Relaxed structures: Cu

Hydrostatic pressure was applied to Cu. The atoms and the lattice relaxed at each pressure.

Cu (Fm-3m), at 1.5 GPa, relaxed in PBEsol (VASP):
{"group": "Fm-3m", "cell": {"a": 3.558}, "sites": [["Cu", "4a", 0, 0, 0]]}

Cu (Fm-3m), at 1.5 GPa, relaxed in PBE (ABINIT):
{"group": "Fm-3m", "cell": {"a": 3.618}, "sites": [["Cu", "4a", 0, 0, 0]]}

Cu (Fm-3m), at 1.5 GPa, relaxed in SCAN (GPAW):
{"group": "Fm-3m", "cell": {"a": 3.562}, "sites": [["Cu", "4a", 0, 0, 0]]}

Cu (Fm-3m), at 3 GPa, relaxed in PBE (ABINIT):
{"group": "Fm-3m", "cell": {"a": 3.606}, "sites": [["Cu", "4a", 0, 0, 0]]}

Cu (Fm-3m), at 3 GPa, relaxed in SCAN (GPAW):
{"group": "Fm-3m", "cell": {"a": 3.552}, "sites": [["Cu", "4a", 0, 0, 0]]}

Cu (Fm-3m), at 6 GPa, relaxed in PBE (ABINIT):
{"group": "Fm-3m", "cell": {"a": 3.584}, "sites": [["Cu", "4a", 0, 0, 0]]}

Cu (Fm-3m), at 6 GPa, relaxed in SCAN (GPAW):
{"group": "Fm-3m", "cell": {"a": 3.533}, "sites": [["Cu", "4a", 0, 0, 0]]}
